Relaxed structures: GeSiC2

Shear strain was applied to GeSiC2 between [11-20] and [0001]. The strain is the decrease of the right angle between them, in hundredths of a radian. Indices refer to the conventional cell of the ordered crystal (P-6m2). Only the atoms relaxed in the strained cells.

GeSiC2 (P-6m2), +0.75% shear strain between [11-20] and [0001], relaxed in PBE+D3(BJ) (Quantum ESPRESSO):
{"group": "C2", "cell": {"a": 3.164, "b": 5.48, "c": 6.677, "beta": 90.43}, "sites": [["C", "2a", 0, 0.3333, 0], ["C", "2b", 0, 0.0001, 0.5], ["Ge", "2a", 0, 0.9999, 0], ["Si", "2b", 0, 0.6667, 0.5]]}

GeSiC2 (P-6m2), +0.75% shear strain between [11-20] and [0001], relaxed in PBE+D3 (VASP):
{"group": "C2", "cell": {"a": 3.166, "b": 5.484, "c": 7.194, "beta": 90.43}, "sites": [["C", "2a", 0, 0.3333, 0], ["C", "2b", 0, 0.0001, 0.5], ["Ge", "2a", 0, 0.9999, 0], ["Si", "2b", 0, 0.6667, 0.5]]}

GeSiC2 (P-6m2), +0.75% shear strain between [11-20] and [0001], relaxed in r2SCAN+rVV10 (VASP):
{"group": "C2", "cell": {"a": 3.162, "b": 5.476, "c": 6.99, "beta": 90.43}, "sites": [["C", "2a", 0, 0.3333, 0], ["C", "2b", 0, 0.0001, 0.5], ["Ge", "2a", 0, 0.9999, 0], ["Si", "2b", 0, 0.6667, 0.5]]}

GeSiC2 (P-6m2), +1.5% shear strain between [11-20] and [0001], relaxed in PBE+D3(BJ) (Quantum ESPRESSO):
{"group": "C2", "cell": {"a": 3.164, "b": 5.48, "c": 6.677, "beta": 90.86}, "sites": [["C", "2a", 0, 0.3331, 0], ["C", "2b", 0, 0.0003, 0.5], ["Ge", "2a", 0, 0.9998, 0], ["Si", "2b", 0, 0.6669, 0.5]]}

GeSiC2 (P-6m2), +1.5% shear strain between [11-20] and [0001], relaxed in PBE+D3 (VASP):
{"group": "C2", "cell": {"a": 3.166, "b": 5.484, "c": 7.194, "beta": 90.86}, "sites": [["C", "2a", 0, 0.3331, 0], ["C", "2b", 0, 0.0003, 0.5], ["Ge", "2a", 0, 0.9997, 0], ["Si", "2b", 0, 0.667, 0.5]]}

GeSiC2 (P-6m2), +1.5% shear strain between [11-20] and [0001], relaxed in r2SCAN+rVV10 (VASP):
{"group": "C2", "cell": {"a": 3.162, "b": 5.476, "c": 6.99, "beta": 90.86}, "sites": [["C", "2a", 0, 0.333, 0], ["C", "2b", 0, 0.0003, 0.5], ["Ge", "2a", 0, 0.9997, 0], ["Si", "2b", 0, 0.667, 0.5]]}

GeSiC2 (P-6m2), +2.25% shear strain between [11-20] and [0001], relaxed in PBE+D3(BJ) (Quantum ESPRESSO):
{"group": "C2", "cell": {"a": 3.164, "b": 5.48, "c": 6.677, "beta": 91.29}, "sites": [["C", "2a", 0, 0.3328, 0], ["C", "2b", 0, 0.0005, 0.5], ["Ge", "2a", 0, 0.9995, 0], ["Si", "2b", 0, 0.6672, 0.5]]}

GeSiC2 (P-6m2), +2.25% shear strain between [11-20] and [0001], relaxed in PBE+D3 (VASP):
{"group": "C2", "cell": {"a": 3.166, "b": 5.484, "c": 7.194, "beta": 91.29}, "sites": [["C", "2a", 0, 0.3327, 0], ["C", "2b", 0, 0.0006, 0.5], ["Ge", "2a", 0, 0.9994, 0], ["Si", "2b", 0, 0.6673, 0.5]]}

GeSiC2 (P-6m2), +2.25% shear strain between [11-20] and [0001], relaxed in r2SCAN+rVV10 (VASP):
{"group": "C2", "cell": {"a": 3.162, "b": 5.476, "c": 6.991, "beta": 91.29}, "sites": [["C", "2a", 0, 0.3327, 0], ["C", "2b", 0, 0.0007, 0.5], ["Ge", "2a", 0, 0.9993, 0], ["Si", "2b", 0, 0.6674, 0.5]]}
